Crystal record: PtAsN (P213)

This crystal was modelled from PtN2 (Pa-3) by replacing 50% of the N by As in an ordered pattern.

How was it computed?
We optimised the atoms and lattice with plane-wave PBEsol in VASP, keeping the symmetry. We then ran the hybrid HSE06 (VASP) on the result. For comparison we relaxed it with the machine-learned potential PET-OMAD-S.

Computing times, on virtual CPUs of a shared Intel Xeon server
Method | k-points | One run
PBEsol (VASP) | 7×7×7 | not given
r2SCAN (GPAW) | 7×7×7 | 3.7 min on 8 CPUs
TASK (GPAW) | 7×7×7 | 3.5 min on 4 CPUs
r2SCAN0 (VASP) | 4×4×4 | not given
HSE06 (VASP) | 4×4×4 | not given
PET-OMAD-S | n/a | under 1 s on 1 CPU
One run is the wall time to compute the 12-atom cell from scratch, at fixed geometry with those k-points, plus any analysis of its bands, orbitals and charges, which differs between methods.

Spin-orbit coupling is left out of the properties listed below, though the crystal holds Pt.

Where are the atoms?
data_PtAsN
_symmetry_space_group_name_H-M 'P213'
_symmetry_Int_Tables_number 198
_cell_length_a 5.415
_cell_length_b 5.415
_cell_length_c 5.415
_cell_angle_alpha 90
_cell_angle_beta 90
_cell_angle_gamma 90
loop_
_atom_site_label
_atom_site_fract_x
_atom_site_fract_y
_atom_site_fract_z
As1 0.403 0.403 0.403
N1 0.1019 0.8981 0.3981
Pt1 0.017 0.017 0.017

What does the calculation predict?
Property | Method and value
Band gap (eV) | PBEsol gives 0.78, HSE06 gives 1.46
Formation energy (eV/atom) | PBEsol gives −0.039, PET-OMAD-S gives 0.005
Volume per atom (Å³) | PBEsol gives 13.23, PET-OMAD-S gives 13.21
Bulk modulus (GPa) | PET-OMAD-S gives 201
Harmonic-mean electron mass (m_e) | PBEsol gives 0.331

In PBEsol the gap is indirect; the conduction edge is mainly Pt d. r2SCAN0 typically makes a semiconductor's gap 0.7 eV too wide. The hybrid r2SCAN0 in the program VASP disagrees on the band gap, giving 2.24 eV.

What is known of its stability?
At 0 K, PET-OMAD-S finds no imaginary vibration at the zone centre. Its PBEsol energy of mixing from PtN2 and PtAs2 in the Pa-3 structure is +139 meV/atom.